Relaxed structures: PtPdSn8

Films of PtPdSn8 with (100) faces were cut to different thicknesses. Each has the bulk's composition, and bare surfaces. Indices refer to the conventional cell of the ordered crystal (C222). The in-plane lattice was held at the bulk's, and all atoms relaxed.

PtPdSn8 (C222), relaxed in PBE (Quantum ESPRESSO):
{"group": "C222", "cell": {"a": 6.546, "b": 11.648, "c": 6.532}, "sites": [["Pd", "2b", 0, 0.5, 0], ["Pt", "2d", 0, 0, 0.5], ["Sn", "8l", 0.1674, 0.1253, 0.1688], ["Sn", "8l", 0.1678, 0.3745, 0.6686]]}

The (100) surface of PtPdSn8 (C222), 6.5 Å film, relaxed in PBE (Quantum ESPRESSO):
20
Lattice="11.648 0 0 0 6.532 0 0 0 18.4663" pbc="T T F"
Sn 4.697 1.461 7.069
Sn 10.518 1.818 7.08
Sn 1.13 4.714 7.08
Sn 6.95 5.071 7.069
Sn 7.693 1.51 8.079
Sn 1.865 1.732 8.075
Sn 9.783 4.8 8.075
Sn 3.955 5.022 8.079
Pd 0 0 9.004
Pt 5.824 3.266 8.996
Pd 5.824 0 9.462
Pt 0 3.266 9.47
Sn 9.779 1.51 10.387
Sn 3.959 1.732 10.391
Sn 7.689 4.8 10.391
Sn 1.869 5.022 10.387
Sn 1.127 1.461 11.398
Sn 6.954 1.818 11.387
Sn 4.694 4.714 11.387
Sn 10.521 5.071 11.398

The (100) surface of PtPdSn8 (C222), 9.8 Å film, relaxed in PBE (Quantum ESPRESSO):
30
Lattice="11.648 0 0 0 6.532 0 0 0 21.7369" pbc="T T F"
Sn 4.895 1.224 6.342
Sn 6.753 5.308 6.342
Sn 10.713 2.077 6.372
Sn 0.935 4.455 6.372
Pd 0 0 7.806
Pt 5.824 3.266 7.816
Sn 7.245 0.993 8.535
Sn 4.403 5.539 8.535
Sn 1.42 2.269 8.562
Sn 10.228 4.263 8.562
Sn 10.119 1.23 9.7
Sn 4.29 2.053 9.724
Sn 7.358 4.479 9.724
Sn 1.529 5.302 9.7
Pd 5.824 0 10.868
Pt 0 3.266 10.868
Sn 1.529 1.23 12.037
Sn 7.358 2.053 12.013
Sn 4.29 4.479 12.013
Sn 10.119 5.302 12.037
Sn 4.403 0.993 13.202
Sn 10.228 2.269 13.175
Sn 1.42 4.263 13.175
Sn 7.245 5.539 13.202
Pd 0 0 13.931
Pt 5.824 3.266 13.921
Sn 6.753 1.224 15.395
Sn 0.935 2.077 15.365
Sn 10.713 4.455 15.365
Sn 4.895 5.308 15.395

The (100) surface of PtPdSn8 (C222), 13.1 Å film, relaxed in PBE (Quantum ESPRESSO):
40
Lattice="11.648 0 0 0 6.532 0 0 0 25.0076" pbc="T T F"
Sn 4.862 1.23 6.251
Sn 6.786 5.302 6.251
Sn 10.664 2.077 6.641
Sn 0.984 4.455 6.641
Pt 5.824 3.266 7.695
Pd 0 0 8.032
Sn 7.328 1.018 8.34
Sn 4.32 5.514 8.34
Sn 1.408 2.244 8.785
Sn 10.24 4.288 8.785
Sn 4.325 2.016 9.586
Sn 7.323 4.516 9.586
Sn 10.06 1.246 9.897
Sn 1.588 5.286 9.897
Pd 5.824 0 10.735
Pt 0 3.266 11.061
Sn 7.326 2.208 11.776
Sn 4.322 4.324 11.776
Sn 1.42 1.095 12.119
Sn 10.228 5.437 12.119
Sn 4.404 1.095 12.889
Sn 7.244 5.437 12.889
Sn 10.146 2.208 13.231
Sn 1.502 4.324 13.231
Pt 5.824 3.266 13.947
Pd 0 0 14.273
Sn 7.412 1.246 15.11
Sn 4.236 5.286 15.11
Sn 1.499 2.016 15.422
Sn 10.149 4.516 15.422
Sn 4.416 2.244 16.223
Sn 7.232 4.288 16.223
Sn 10.144 1.018 16.668
Sn 1.504 5.514 16.668
Pd 5.824 0 16.975
Pt 0 3.266 17.312
Sn 6.808 2.077 18.366
Sn 4.84 4.455 18.366
Sn 0.962 1.23 18.757
Sn 10.686 5.302 18.757
